Crystal record: Bi2AuAlSe5 (P3m1)

Bi2AuAlSe5 was derived from Y2AuAlTe5 (P3m1; itself made from Ge2Sb2Te5 by substitution) by replacing Te by Se, then replacing Y by Bi.

rev-vdW-DF2: plane-wave DFT (VASP), gave the structure
LAK: meta-GGA DFT (VASP), at the rev-vdW-DF2 geometry

Computing times, on virtual CPUs of a shared server
Method | k-points | One run
rev-vdW-DF2 (VASP) | 10×10×2 | 2.6 min on 12 CPUs
LAK (VASP) | 10×10×2 | 12 min on 2 CPUs
One run is the wall time to compute the 9-atom cell from scratch, at fixed geometry with those k-points, plus any analysis of its bands, orbitals and charges, which differs between methods.

A machine-learned potential finds that this structure, once disturbed, distorts and gains at least 37 meV per atom. The density of states is a broadened average over interpolated bands, and can be 20% or more from the value at the Fermi level itself. The orbitals' densities at the program's own Fermi level add up to more than the rev-vdW-DF2 density of states. Two such values in three are over 10% too low, and some by half.

The crystal is trigonal (P3m1). Its primitive cell in POSCAR format:
Bi2AuAlSe5
1.0
2.0164 0 3.4924
-4.0327 0 0
0 -15.7649 0
Al Bi Se Au
1 2 5 1
Direct
0.3333 0.6667 0.9101
0 0 0.682
0 0 0.3114
0 0 0.9924
0.6667 0.3333 0.8178
0.3333 0.6667 0.1886
0.3333 0.6667 0.5788
0.6667 0.3333 0.4177
0.6667 0.3333 0.1012

Method | Formation energy (eV/atom) | Volume per atom (Å³) | Density of states at E_F (states/eV per atom)
rev-vdW-DF2 | −0.330 | 24.67 | 0.16
LAK | n/a | n/a | 0.09

It has no band gap in rev-vdW-DF2.